Relaxed structures: YScInN3

In YScInN3, every In atom was replaced by Al or Ga. Each began in the structure of YScInN3, and the atoms and the lattice relaxed within its symmetry.

YScAlN3 (P3m1), relaxed in LDA (VASP):
{"group": "P3m1", "cell": {"a": 3.157, "c": 7.651}, "sites": [["Al", "1c", "2/3", "1/3", 0.6603], ["N", "1a", 0, 0, 0.514], ["N", "1b", "1/3", "2/3", 0.8031], ["N", "1c", "2/3", "1/3", 0.1809], ["Sc", "1b", "1/3", "2/3", 0.3496], ["Y", "1a", 0, 0, 0.9921]]}

YScGaN3 (P3m1), relaxed in LDA (VASP):
{"group": "P3m1", "cell": {"a": 3.207, "c": 7.628}, "sites": [["Ga", "1c", "2/3", "1/3", 0.6615], ["N", "1a", 0, 0, 0.507], ["N", "1b", "1/3", "2/3", 0.8086], ["N", "1c", "2/3", "1/3", 0.1796], ["Sc", "1b", "1/3", "2/3", 0.3496], ["Y", "1a", 0, 0, 0.9937]]}

YScGaN3 (P3m1), held on the lattice of YScInN3, relaxed in LDA (VASP):
{"group": "P3m1", "cell": {"a": 3.298, "c": 7.882}, "sites": [["Ga", "1c", "2/3", "1/3", 0.6634], ["N", "1a", 0, 0, 0.5042], ["N", "1b", "1/3", "2/3", 0.8101], ["N", "1c", "2/3", "1/3", 0.177], ["Sc", "1b", "1/3", "2/3", 0.3497], ["Y", "1a", 0, 0, 0.9956]]}
